Relaxed structures: Fe4Ni

Films of Fe4Ni with (110) faces were cut to different thicknesses. Each has the bulk's composition, and bare surfaces. Indices refer to the conventional cell of the ordered crystal (I4/m). On the cubic axes of the simpler crystal in which Fe and Ni aren't told apart, (110) is of the type {310}. The in-plane lattice was held at the bulk's, and all atoms relaxed.

The (110) surface of Fe4Ni (I4/m), 4.5 Å film, spin-polarized, relaxed in PBE:
5
Lattice="2.8775 0 0 -1.4388 4.5037 0 0 0 16.6344" pbc="T T F"
Fe 1.439 3.59 6.59
Fe 0 1.837 7.386
Ni 1.439 0 8.317
Fe 1.439 2.666 9.248
Fe 0 0.913 10.045

The (110) surface of Fe4Ni (I4/m), 9.0 Å film, spin-polarized, relaxed in PBE:
10
Lattice="2.8775 0 0 -1.4388 4.5037 0 0 0 21.138" pbc="T T F"
Fe 1.439 3.631 6.606
Fe 0 1.829 7.378
Ni 1.439 0.019 8.331
Fe 1.439 2.683 9.206
Fe 0 0.904 10.153
Fe 0 3.6 10.985
Fe 1.439 1.821 11.932
Ni 1.439 4.485 12.807
Fe 0 2.675 13.76
Fe 1.439 0.873 14.532

The (110) surface of Fe4Ni (I4/m), 13.5 Å film, spin-polarized, relaxed in PBE:
15
Lattice="2.8775 0 0 -1.4388 4.5037 0 0 0 25.6416" pbc="T T F"
Fe 1.439 3.63 6.599
Fe 0 1.83 7.373
Ni 1.439 0.016 8.327
Fe 1.439 2.682 9.206
Fe 0 0.903 10.146
Fe 0 3.6 10.999
Fe 1.439 1.815 11.921
Ni 0 0 12.821
Fe 0 2.689 13.721
Fe 1.439 0.904 14.642
Fe 1.439 3.601 15.496
Fe 0 1.822 16.435
Ni 0 4.488 17.314
Fe 1.439 2.674 18.269
Fe 0 0.874 19.043
